Relaxed structures: SrLaGa2

Films of SrLaGa2 with (010) faces were cut to different thicknesses. Each has the bulk's composition, and bare surfaces. Indices refer to the conventional cell of the ordered crystal (P21/m). The in-plane lattice was held at the bulk's, and all atoms relaxed.

SrLaGa2 (P21/m), relaxed in PBEsol:
{"group": "P2_1/m", "cell": {"a": 6.283, "b": 4.333, "c": 8.883, "beta": 110.2}, "sites": [["Ga", "2e", 0.3703, 0.25, 0.1957], ["Ga", "2e", 0.3716, 0.25, 0.7438], ["La", "2e", 0.2079, 0.75, 0.9277], ["Sr", "2e", 0.2214, 0.75, 0.431]]}

The (010) surface of SrLaGa2 (P21/m), 4.3 Å film, relaxed in r2SCAN:
8
Lattice="9.1466 -0.0192 0 -2.2466 5.945 0 0 0 15.1666" pbc="T T F"
La -1.314 5.299 6.211
Ga 7.662 2.04 6.263
Sr 3.594 4.703 6.424
Ga 0.88 2.741 7.137
Ga 6.02 3.184 8.029
Sr 3.306 1.223 8.742
Ga -0.762 3.885 8.903
La 8.214 0.627 8.956

The (010) surface of SrLaGa2 (P21/m), 4.3 Å film, relaxed in PBEsol:
8
Lattice="8.8833 -0.0004 0 -2.1698 5.8973 0 0 0 15.1666" pbc="T T F"
La -1.263 5.277 6.207
Ga 7.373 1.998 6.277
Sr 3.463 4.665 6.415
Ga 0.861 2.65 7.113
Ga 5.852 3.247 8.054
Sr 3.25 1.232 8.751
Ga -0.659 3.899 8.89
La 7.977 0.62 8.96

The (010) surface of SrLaGa2 (P21/m), 6.5 Å film, relaxed in r2SCAN:
12
Lattice="9.1466 -0.0192 0 -2.2466 5.945 0 0 0 17.3332" pbc="T T F"
Sr 3.455 4.484 6.316
Ga 5.989 2.314 6.486
La -1.159 4.748 6.683
Ga 0.977 2.052 7.131
La 7.666 1.06 8.667
Sr 3.674 1.299 8.667
Ga 5.858 3.811 8.667
Ga 1.145 4.053 8.667
Ga 0.977 2.052 10.202
La -1.159 4.748 10.651
Ga 5.989 2.314 10.847
Sr 3.455 4.484 11.017

The (010) surface of SrLaGa2 (P21/m), 6.5 Å film, relaxed in PBEsol:
12
Lattice="8.8833 -0.0004 0 -2.1698 5.8973 0 0 0 17.3332" pbc="T T F"
Sr 3.39 4.445 6.292
Ga 5.908 2.293 6.444
La -1.123 4.757 6.691
Ga 0.861 2.067 7.145
La 7.385 0.96 8.667
Sr 3.557 1.32 8.667
Ga 5.711 3.739 8.667
Ga 1.156 4.082 8.667
Ga 0.861 2.067 10.188
La -1.123 4.757 10.642
Ga 5.908 2.293 10.889
Sr 3.39 4.445 11.041

The (010) surface of SrLaGa2 (P21/m), 8.7 Å film, relaxed in r2SCAN:
16
Lattice="9.1466 -0.0192 0 -2.2466 5.945 0 0 0 19.4998" pbc="T T F"
Sr 3.515 4.529 6.376
Ga 5.908 2.115 6.648
La -1.12 4.425 6.6
Ga 0.961 1.83 6.822
Ga 1.082 3.681 8.59
Sr 3.502 1.272 8.687
Ga 5.828 3.751 8.677
La 7.924 1.157 8.882
La -1.024 4.769 10.618
Ga 1.072 2.175 10.823
Sr 3.398 4.654 10.813
Ga 5.818 2.245 10.91
Ga 5.939 4.096 12.678
La 8.02 1.501 12.899
Ga 0.993 3.811 12.852
Sr 3.385 1.397 13.124

The (010) surface of SrLaGa2 (P21/m), 8.7 Å film, relaxed in PBEsol:
16
Lattice="8.8833 -0.0004 0 -2.1698 5.8973 0 0 0 19.4998" pbc="T T F"
Sr 3.446 4.482 6.403
Ga 5.85 2.015 6.649
La -1.061 4.377 6.607
Ga 0.849 1.76 6.792
Sr 3.405 1.252 8.647
Ga 1.055 3.63 8.614
Ga 5.682 3.681 8.684
La 7.714 1.067 8.933
La -1.001 4.83 10.567
Ga 1.031 2.216 10.816
Ga 5.658 2.266 10.886
Sr 3.309 4.645 10.853
Ga 5.865 4.137 12.708
La 7.774 1.52 12.892
Ga 0.864 3.881 12.851
Sr 3.268 1.415 13.096

The (010) surface of SrLaGa2 (P21/m), 10.8 Å film, relaxed in r2SCAN:
20
Lattice="9.1466 -0.0192 0 -2.2466 5.945 0 0 0 21.6664" pbc="T T F"
Sr 3.519 4.589 6.349
Ga 6.008 2.149 6.637
La -1.112 4.56 6.596
Ga 0.898 2.042 6.739
Sr 3.471 1.327 8.601
Ga 1.002 3.816 8.652
Ga 5.886 3.833 8.653
La 7.967 1.241 8.86
Ga 1.05 2.294 10.833
Ga 5.832 2.336 10.833
Sr 3.407 4.604 10.833
La -1.102 4.777 10.833
La 7.967 1.241 12.807
Ga 1.002 3.816 13.014
Ga 5.886 3.833 13.013
Sr 3.471 1.327 13.065
Ga 0.898 2.042 14.928
Ga 6.008 2.149 15.029
La -1.112 4.56 15.071
Sr 3.519 4.589 15.318

The (010) surface of SrLaGa2 (P21/m), 10.8 Å film, relaxed in PBEsol:
20
Lattice="8.8833 -0.0004 0 -2.1698 5.8973 0 0 0 21.6664" pbc="T T F"
Sr 3.432 4.555 6.381
Ga 5.921 2.122 6.624
La -1.077 4.565 6.579
Ga 0.801 2.02 6.709
Sr 3.359 1.315 8.594
Ga 0.941 3.798 8.668
Ga 5.76 3.8 8.665
La 7.759 1.209 8.89
Ga 1.032 2.306 10.833
Ga 5.674 2.33 10.833
Sr 3.318 4.61 10.833
La -1.078 4.797 10.833
La 7.759 1.209 12.777
Ga 0.941 3.798 12.999
Ga 5.76 3.8 13.001
Sr 3.359 1.315 13.072
Ga 0.801 2.02 14.957
Ga 5.921 2.122 15.042
La -1.077 4.565 15.087
Sr 3.432 4.555 15.285
